Relaxed structures: Ta6CrMo5

Biaxial strain was applied to Ta6CrMo5 in the (010) plane. Positive strain is tensile. The atoms and the rest of the lattice relaxed, so that the only stress is the imposed one.

Ta6CrMo5 (Immm), relaxed in HSE06:
{"group": "Immm", "cell": {"a": 4.502, "b": 6.375, "c": 13.553}, "sites": [["Cr", "2b", 0, 0.5, 0.5], ["Mo", "2c", 0, 0, 0.5], ["Mo", "4i", 0, 0, 0.1662], ["Mo", "4j", 0, 0.5, 0.1665], ["Ta", "4g", 0, 0.2448, 0], ["Ta", "8l", 0, 0.2525, 0.3355]]}

Ta6CrMo5 (Immm), -1.5% biaxial strain in the (010) plane, relaxed in r2SCAN:
{"group": "Immm", "cell": {"a": 4.45, "b": 6.48, "c": 13.369}, "sites": [["Cr", "2b", 0, 0.5, 0.5], ["Mo", "2c", 0, 0, 0.5], ["Mo", "4i", 0, 0, 0.1654], ["Mo", "4j", 0, 0.5, 0.1665], ["Ta", "4g", 0, 0.2456, 0], ["Ta", "8l", 0, 0.2522, 0.3349]]}

Ta6CrMo5 (Immm), -1.5% biaxial strain in the (010) plane, relaxed in PBEsol:
{"group": "Immm", "cell": {"a": 4.424, "b": 6.435, "c": 13.275}, "sites": [["Cr", "2b", 0, 0.5, 0.5], ["Mo", "2c", 0, 0, 0.5], ["Mo", "4i", 0, 0, 0.1655], ["Mo", "4j", 0, 0.5, 0.1665], ["Ta", "4g", 0, 0.2459, 0], ["Ta", "8l", 0, 0.2521, 0.3349]]}

Ta6CrMo5 (Immm), -1.5% biaxial strain in the (010) plane, relaxed in HSE06:
{"group": "Immm", "cell": {"a": 4.436, "b": 6.471, "c": 13.347}, "sites": [["Cr", "2b", 0, 0.5, 0.5], ["Mo", "2c", 0, 0, 0.5], ["Mo", "4i", 0, 0, 0.166], ["Mo", "4j", 0, 0.5, 0.1663], ["Ta", "4g", 0, 0.2442, 0], ["Ta", "8l", 0, 0.2528, 0.3354]]}

Ta6CrMo5 (Immm), +1.5% biaxial strain in the (010) plane, relaxed in r2SCAN:
{"group": "Immm", "cell": {"a": 4.586, "b": 6.314, "c": 13.776}, "sites": [["Cr", "2b", 0, 0.5, 0.5], ["Mo", "2c", 0, 0, 0.5], ["Mo", "4i", 0, 0, 0.1656], ["Mo", "4j", 0, 0.5, 0.1666], ["Ta", "4g", 0, 0.2465, 0], ["Ta", "8l", 0, 0.2518, 0.335]]}

Ta6CrMo5 (Immm), +1.5% biaxial strain in the (010) plane, relaxed in PBEsol:
{"group": "Immm", "cell": {"a": 4.559, "b": 6.276, "c": 13.679}, "sites": [["Cr", "2b", 0, 0.5, 0.5], ["Mo", "2c", 0, 0, 0.5], ["Mo", "4i", 0, 0, 0.1657], ["Mo", "4j", 0, 0.5, 0.1666], ["Ta", "4g", 0, 0.2467, 0], ["Ta", "8l", 0, 0.2517, 0.3349]]}

Ta6CrMo5 (Immm), +1.5% biaxial strain in the (010) plane, relaxed in HSE06:
{"group": "Immm", "cell": {"a": 4.571, "b": 6.296, "c": 13.753}, "sites": [["Cr", "2b", 0, 0.5, 0.5], ["Mo", "2c", 0, 0, 0.5], ["Mo", "4i", 0, 0, 0.1662], ["Mo", "4j", 0, 0.5, 0.1665], ["Ta", "4g", 0, 0.2454, 0], ["Ta", "8l", 0, 0.2523, 0.3356]]}

Ta6CrMo5 (Immm), +3% biaxial strain in the (010) plane, relaxed in r2SCAN:
{"group": "Immm", "cell": {"a": 4.653, "b": 6.245, "c": 13.98}, "sites": [["Cr", "2b", 0, 0.5, 0.5], ["Mo", "2c", 0, 0, 0.5], ["Mo", "4i", 0, 0, 0.1658], ["Mo", "4j", 0, 0.5, 0.1665], ["Ta", "4g", 0, 0.2468, 0], ["Ta", "8l", 0, 0.2516, 0.3351]]}

Ta6CrMo5 (Immm), +3% biaxial strain in the (010) plane, relaxed in PBEsol:
{"group": "Immm", "cell": {"a": 4.626, "b": 6.209, "c": 13.881}, "sites": [["Cr", "2b", 0, 0.5, 0.5], ["Mo", "2c", 0, 0, 0.5], ["Mo", "4i", 0, 0, 0.1658], ["Mo", "4j", 0, 0.5, 0.1665], ["Ta", "4g", 0, 0.247, 0], ["Ta", "8l", 0, 0.2515, 0.3349]]}

Ta6CrMo5 (Immm), +3% biaxial strain in the (010) plane, relaxed in HSE06:
{"group": "Immm", "cell": {"a": 4.638, "b": 6.228, "c": 13.957}, "sites": [["Cr", "2b", 0, 0.5, 0.5], ["Mo", "2c", 0, 0, 0.5], ["Mo", "4i", 0, 0, 0.1663], ["Mo", "4j", 0, 0.5, 0.1664], ["Ta", "4g", 0, 0.2459, 0], ["Ta", "8l", 0, 0.2521, 0.3357]]}

Ta6CrMo5 (Immm), +3% biaxial strain in the (010) plane, other dimensions held, relaxed in r2SCAN:
{"group": "Immm", "cell": {"a": 4.653, "b": 6.391, "c": 13.98}, "sites": [["Cr", "2b", 0, 0.5, 0.5], ["Mo", "2c", 0, 0, 0.5], ["Mo", "4i", 0, 0, 0.1655], ["Mo", "4j", 0, 0.5, 0.1666], ["Ta", "4g", 0, 0.2467, 0], ["Ta", "8l", 0, 0.2517, 0.335]]}

Ta6CrMo5 (Immm), +3% biaxial strain in the (010) plane, other dimensions held, relaxed in PBEsol:
{"group": "Immm", "cell": {"a": 4.626, "b": 6.35, "c": 13.881}, "sites": [["Cr", "2b", 0, 0.5, 0.5], ["Mo", "2c", 0, 0, 0.5], ["Mo", "4i", 0, 0, 0.1656], ["Mo", "4j", 0, 0.5, 0.1665], ["Ta", "4g", 0, 0.247, 0], ["Ta", "8l", 0, 0.2515, 0.3348]]}

Ta6CrMo5 (Immm), +3% biaxial strain in the (010) plane, other dimensions held, relaxed in HSE06:
{"group": "Immm", "cell": {"a": 4.638, "b": 6.375, "c": 13.957}, "sites": [["Cr", "2b", 0, 0.5, 0.5], ["Mo", "2c", 0, 0, 0.5], ["Mo", "4i", 0, 0, 0.1662], ["Mo", "4j", 0, 0.5, 0.1664], ["Ta", "4g", 0, 0.2455, 0], ["Ta", "8l", 0, 0.2523, 0.3356]]}
